Relaxed structures: TiAu2

The amount of Ta in TiAu2 was varied, by putting it in place of one Ti atom in cells of 27 and 15 atoms. In each cell the atoms and the lattice relaxed.

Ta substituting for Ti in TiAu2 (I4/mmm), 11.1% Ta, spin-polarized, relaxed in PBEsol (VASP):
{"group": "I4/mmm", "cell": {"a": 10.252, "c": 8.474}, "sites": [["Au", "4e", 0, 0, 0.3349], ["Au", "16m", 0.1674, 0.1674, 0.1664], ["Au", "16n", 0, 0.3344, 0.3355], ["Ta", "2a", 0, 0, 0], ["Ti", "8h", 0.1664, 0.1664, 0.5], ["Ti", "8i", 0, 0.3327, 0]]}

Ta substituting for Ti in TiAu2 (I4/mmm), 20% Ta, spin-polarized, relaxed in PBEsol (VASP):
{"group": "I4/m", "cell": {"a": 7.646, "c": 8.487}, "sites": [["Au", "4e", 0, 0, 0.3355], ["Au", "16i", 0.0998, 0.3011, 0.1661], ["Ta", "2a", 0, 0, 0], ["Ti", "8h", 0.1008, 0.3003, 0.5]]}

Ta substituting for Ti in TiAu2 (I4/mmm), 20% Ta, spin-polarized, relaxed in r2SCAN+rVV10 (VASP) (doubtful):
{"group": "I4/m", "cell": {"a": 7.68, "c": 8.576}, "sites": [["Au", "4e", 0, 0, 0.3358], ["Au", "16i", 0.0986, 0.2997, 0.1654], ["Ta", "2a", 0, 0, 0], ["Ti", "8h", 0.099, 0.2989, 0.5]]}
